Trigonal Hg2Sb2Te5 from first principles

The starting structure is that of Ge2Sb2Te5 (P-3m1), with Ge replaced by Hg.

The geometry is from PBE+D3(BJ) (VASP, 450 eV cutoff) under symmetry constraints.

Computing times, on virtual CPUs of a shared server
Method | k-points | One run
PBE+D3(BJ) (VASP) | 8×8×2 | 2.6 min on 1 CPU
r2SCAN+rVV10 (VASP) | 8×8×2 | 19 min on 1 CPU
One run is the wall time to compute the 9-atom cell from scratch, at fixed geometry with those k-points, plus any analysis of its bands, orbitals and charges, which differs between methods.

The density of states is a broadened average over interpolated bands, and can be 20% or more from the value at the Fermi level itself. The orbitals' densities at the program's own Fermi level add up to more than the PBE+D3(BJ) density of states. Two such values in three are over 10% too low, and some by half.

Formation energy (eV/atom): PBE+D3(BJ) gives −0.096
Volume per atom (Å³): PBE+D3(BJ) gives 29.59
Density of states at E_F (states/eV per atom): PBE+D3(BJ) gives 0.25

It has no band gap in PBE+D3(BJ), and the states at the Fermi level are mainly Te p. With 11×11×3 k-points in place of 8×8×2, PBE+D3(BJ) gives a density of states at E_F of 0.28 states/eV per atom.

The crystal is trigonal (P-3m1). Its primitive cell in extended XYZ format, in Å:
9
Lattice="2.1592 3.7399 0 -4.3184 0 0 0 0 16.4872" pbc="T T T"
Sb 0 0 11.156
Sb 0 0 5.331
Te 0 0 0
Te -2.159 1.247 13.038
Te 0 2.493 3.449
Te 0 2.493 9.459
Te -2.159 1.247 7.028
Hg 0 2.493 14.79
Hg -2.159 1.247 1.698